Relaxed structures: VSn2

In VSn2, every V atom was replaced by Cr, Mn or Nb. Each began in the structure of VSn2, and the atoms and the lattice relaxed within its symmetry.

CrSn2 (Fddd), spin-polarized, not the ground state, relaxed in PBE:
{"group": "Fddd", "origin": 2, "cell": {"a": 5.443, "b": 9.51, "c": 18.42}, "sites": [["Cr", "16g", 0.125, 0.125, 0.4973], ["Sn", "16f", 0.125, 0.2884, 0.625], ["Sn", "16g", 0.125, 0.125, 0.0416]]}

CrSn2 (Fddd), spin-polarized, not the ground state, relaxed in r2SCAN (doubtful):
{"group": "Fddd", "origin": 2, "cell": {"a": 5.557, "b": 10.129, "c": 18.319}, "sites": [["Cr", "16g", 0.125, 0.125, 0.4984], ["Sn", "16f", 0.125, 0.289, 0.625], ["Sn", "16g", 0.125, 0.125, 0.0392]]}

MnSn2 (Fddd), spin-polarized, not the ground state, relaxed in PBE:
{"group": "Fddd", "origin": 2, "cell": {"a": 5.445, "b": 9.552, "c": 18.493}, "sites": [["Mn", "16g", 0.125, 0.125, 0.4977], ["Sn", "16f", 0.125, 0.2894, 0.625], ["Sn", "16g", 0.125, 0.125, 0.0412]]}

MnSn2 (Fddd), spin-polarized, not the ground state, relaxed in r2SCAN (doubtful):
{"group": "Fddd", "origin": 2, "cell": {"a": 5.6, "b": 9.799, "c": 18.827}, "sites": [["Mn", "16g", 0.125, 0.125, 0.4978], ["Sn", "16f", 0.125, 0.2912, 0.625], ["Sn", "16g", 0.125, 0.125, 0.0399]]}

NbSn2 (Fddd), relaxed in PBE:
{"group": "Fddd", "origin": 2, "cell": {"a": 5.707, "b": 9.932, "c": 19.323}, "sites": [["Nb", "16g", 0.125, 0.125, 0.498], ["Sn", "16f", 0.125, 0.2935, 0.625], ["Sn", "16g", 0.125, 0.125, 0.0423]]}

NbSn2 (Fddd), held on the lattice of VSn2, relaxed in PBE:
{"group": "Fddd", "origin": 2, "cell": {"a": 5.522, "b": 9.501, "c": 18.773}, "sites": [["Nb", "16g", 0.125, 0.125, 0.4984], ["Sn", "16f", 0.125, 0.2957, 0.625], ["Sn", "16g", 0.125, 0.125, 0.0444]]}

NbSn2 (Fddd), held on the lattice of VSn2, relaxed in r2SCAN:
{"group": "Fddd", "origin": 2, "cell": {"a": 5.501, "b": 9.428, "c": 18.623}, "sites": [["Nb", "16g", 0.125, 0.125, 0.4983], ["Sn", "16f", 0.125, 0.2959, 0.625], ["Sn", "16g", 0.125, 0.125, 0.0444]]}
